Relaxed structures: Y2PN

In Y2PN, every Y atom was replaced by Sc, La or Lu. Each began in the structure of Y2PN, and the atoms and the lattice relaxed within its symmetry.

Y2PN (P4/mmm), relaxed in PW91 (GPAW):
{"group": "P4/mmm", "cell": {"a": 3.761, "c": 5.35}, "sites": [["N", "1c", 0.5, 0.5, 0], ["P", "1b", 0, 0, 0.5], ["Y", "1a", 0, 0, 0], ["Y", "1d", 0.5, 0.5, 0.5]]}

Y2PN (P4/mmm), relaxed in optB88-vdW (SIESTA):
{"group": "P4/mmm", "cell": {"a": 3.767, "c": 5.353}, "sites": [["N", "1c", 0.5, 0.5, 0], ["P", "1b", 0, 0, 0.5], ["Y", "1a", 0, 0, 0], ["Y", "1d", 0.5, 0.5, 0.5]]}

Sc2PN (P4/mmm), unstable to distortion according to a learned potential, relaxed in PBE (VASP):
{"group": "P4/mmm", "cell": {"a": 3.503, "c": 4.998}, "sites": [["N", "1c", 0.5, 0.5, 0], ["P", "1b", 0, 0, 0.5], ["Sc", "1a", 0, 0, 0], ["Sc", "1d", 0.5, 0.5, 0.5]]}

La2PN (P4/mmm), unstable to distortion according to a learned potential, relaxed in PW91 (Quantum ESPRESSO):
{"group": "P4/mmm", "cell": {"a": 4.05, "c": 5.748}, "sites": [["La", "1a", 0, 0, 0], ["La", "1d", 0.5, 0.5, 0.5], ["N", "1c", 0.5, 0.5, 0], ["P", "1b", 0, 0, 0.5]]}

La2PN (P4/mmm), unstable to distortion according to a learned potential, relaxed in r2SCAN (VASP):
{"group": "P4/mmm", "cell": {"a": 4.052, "c": 5.749}, "sites": [["La", "1a", 0, 0, 0], ["La", "1d", 0.5, 0.5, 0.5], ["N", "1c", 0.5, 0.5, 0], ["P", "1b", 0, 0, 0.5]]}

La2PN (P4/mmm), unstable to distortion according to a learned potential, relaxed in optB88-vdW (SIESTA):
{"group": "P4/mmm", "cell": {"a": 4.054, "c": 5.753}, "sites": [["La", "1a", 0, 0, 0], ["La", "1d", 0.5, 0.5, 0.5], ["N", "1c", 0.5, 0.5, 0], ["P", "1b", 0, 0, 0.5]]}

Lu2PN (P4/mmm), unstable to distortion according to a learned potential, relaxed in PBE (VASP):
{"group": "P4/mmm", "cell": {"a": 3.664, "c": 5.22}, "sites": [["Lu", "1a", 0, 0, 0], ["Lu", "1d", 0.5, 0.5, 0.5], ["N", "1c", 0.5, 0.5, 0], ["P", "1b", 0, 0, 0.5]]}

La2PN (P4/mmm), held on the lattice of Y2PN, relaxed in PBE (VASP):
{"group": "P4/mmm", "cell": {"a": 3.766, "c": 5.359}, "sites": [["La", "1a", 0, 0, 0], ["La", "1d", 0.5, 0.5, 0.5], ["N", "1c", 0.5, 0.5, 0], ["P", "1b", 0, 0, 0.5]]}
